Relaxed structures: Hf3ZrSe3Te5

One point defect at a time was put into Hf3ZrSe3Te5: Se vacancy (site 1 of 3); Hf interstitial. The perfect cell has 48 atoms. Its lattice was held, and the atoms relaxed.

A neutral Se vacancy (site 1 of 3) in Hf3ZrSe3Te5 (P3m1), 48-atom cell, relaxed in r2SCAN+D3(BJ):
{"group": "P3m1", "cell": {"a": 7.79, "c": 26.276}, "sites": [["Hf", "1c", "2/3", "1/3", 0.2523], ["Hf", "1c", "2/3", "1/3", 0.4976], ["Hf", "1c", "2/3", "1/3", 0.758], ["Hf", "3d", 0.1666, 0.3333, 0.4976], ["Hf", "3d", 0.1667, 0.3333, 0.2523], ["Hf", "3d", 0.168, 0.3359, 0.7577], ["Se", "1a", 0, 0, 0.0617], ["Se", "1a", 0, 0, 0.3075], ["Se", "3d", 0.0001, 0.5, 0.3075], ["Se", "3d", 0.0017, 0.5009, 0.8136], ["Se", "3d", 0.5008, 0.0017, 0.0612], ["Te", "1a", 0, 0, 0.5652], ["Te", "1b", "1/3", "2/3", 0.1833], ["Te", "1b", "1/3", "2/3", 0.4301], ["Te", "1b", "1/3", "2/3", 0.6893], ["Te", "1b", "1/3", "2/3", 0.9355], ["Te", "3d", 0.3308, 0.1654, 0.9349], ["Te", "3d", 0.3314, 0.1657, 0.6903], ["Te", "3d", 0.3333, 0.1667, 0.4301], ["Te", "3d", 0.3334, 0.1667, 0.1834], ["Te", "3d", 0.5001, 0.0002, 0.5654], ["Zr", "1c", "2/3", "1/3", 0.0044], ["Zr", "3d", 0.1668, 0.3336, 0.0059]]}

A neutral Se vacancy (site 1 of 3) in Hf3ZrSe3Te5 (P3m1), 48-atom cell, relaxed in rVV10:
{"group": "P3m1", "cell": {"a": 7.859, "c": 26.314}, "sites": [["Hf", "1a", 0, 0, 0.2525], ["Hf", "1a", 0, 0, 0.4973], ["Hf", "1a", 0, 0, 0.7591], ["Hf", "3d", 0.0002, 0.5001, 0.4974], ["Hf", "3d", 0.5, 0, 0.2524], ["Hf", "3d", 0.5026, 0.0052, 0.7575], ["Se", "1b", "1/3", "2/3", 0.063], ["Se", "1b", "1/3", "2/3", 0.3088], ["Se", "3d", 0.3316, 0.1658, 0.0624], ["Se", "3d", 0.3334, 0.1667, 0.3088], ["Se", "3d", 0.3353, 0.1676, 0.8151], ["Te", "1b", "1/3", "2/3", 0.5664], ["Te", "1c", "2/3", "1/3", 0.182], ["Te", "1c", "2/3", "1/3", 0.4287], ["Te", "1c", "2/3", "1/3", 0.6881], ["Te", "1c", "2/3", "1/3", 0.9343], ["Te", "3d", 0.1666, 0.3332, 0.1821], ["Te", "3d", 0.1667, 0.3333, 0.4286], ["Te", "3d", 0.1679, 0.3357, 0.6894], ["Te", "3d", 0.1681, 0.3362, 0.9336], ["Te", "3d", 0.333, 0.1665, 0.5666], ["Zr", "1a", 0, 0, 0.0044], ["Zr", "3d", 0.5002, 0.0003, 0.0061]]}

A neutral Hf interstitial in Hf3ZrSe3Te5 (P3m1), 48-atom cell, relaxed in r2SCAN+D3(BJ):
{"group": "P3m1", "cell": {"a": 7.79, "c": 26.276}, "sites": [["Hf", "1c", "2/3", "1/3", 0.2527], ["Hf", "1c", "2/3", "1/3", 0.5018], ["Hf", "1c", "2/3", "1/3", 0.6276], ["Hf", "1c", "2/3", "1/3", 0.7517], ["Hf", "3d", 0.1614, 0.3227, 0.4955], ["Hf", "3d", 0.1666, 0.3332, 0.2527], ["Hf", "3d", 0.1729, 0.3459, 0.76], ["Se", "1a", 0, 0, 0.0618], ["Se", "1a", 0, 0, 0.3082], ["Se", "1a", 0, 0, 0.8105], ["Se", "3d", 0.0001, 0.5001, 0.3081], ["Se", "3d", 0.5001, 0.0002, 0.0618], ["Se", "3d", 0.5035, 0.007, 0.8134], ["Te", "1a", 0, 0, 0.5654], ["Te", "1b", "1/3", "2/3", 0.1838], ["Te", "1b", "1/3", "2/3", 0.432], ["Te", "1b", "1/3", "2/3", 0.6885], ["Te", "1b", "1/3", "2/3", 0.9355], ["Te", "3d", 0.0139, 0.5069, 0.5661], ["Te", "3d", 0.3165, 0.1583, 0.6881], ["Te", "3d", 0.3331, 0.1665, 0.9354], ["Te", "3d", 0.3333, 0.1667, 0.1838], ["Te", "3d", 0.3396, 0.1698, 0.4299], ["Zr", "1c", "2/3", "1/3", 0.0057], ["Zr", "3d", 0.1667, 0.3334, 0.0059]]}

A neutral Hf interstitial in Hf3ZrSe3Te5 (P3m1), 48-atom cell, relaxed in rVV10:
{"group": "P3m1", "cell": {"a": 7.859, "c": 26.314}, "sites": [["Hf", "1c", "2/3", "1/3", 0.2521], ["Hf", "1c", "2/3", "1/3", 0.5003], ["Hf", "1c", "2/3", "1/3", 0.6276], ["Hf", "1c", "2/3", "1/3", 0.7532], ["Hf", "3d", 0.1609, 0.3217, 0.4934], ["Hf", "3d", 0.1666, 0.3332, 0.2522], ["Hf", "3d", 0.1735, 0.347, 0.762], ["Se", "1a", 0, 0, 0.0635], ["Se", "1a", 0, 0, 0.3089], ["Se", "1a", 0, 0, 0.8134], ["Se", "3d", 0.0001, 0.5, 0.3087], ["Se", "3d", 0.5001, 0.0002, 0.0635], ["Se", "3d", 0.5038, 0.0076, 0.8164], ["Te", "1a", 0, 0, 0.565], ["Te", "1b", "1/3", "2/3", 0.1821], ["Te", "1b", "1/3", "2/3", 0.429], ["Te", "1b", "1/3", "2/3", 0.6889], ["Te", "1b", "1/3", "2/3", 0.9349], ["Te", "3d", 0.015, 0.5075, 0.5655], ["Te", "3d", 0.3155, 0.1578, 0.6887], ["Te", "3d", 0.333, 0.1665, 0.9348], ["Te", "3d", 0.3333, 0.1666, 0.182], ["Te", "3d", 0.34, 0.17, 0.4268], ["Zr", "1c", "2/3", "1/3", 0.0065], ["Zr", "3d", 0.1667, 0.3334, 0.0066]]}
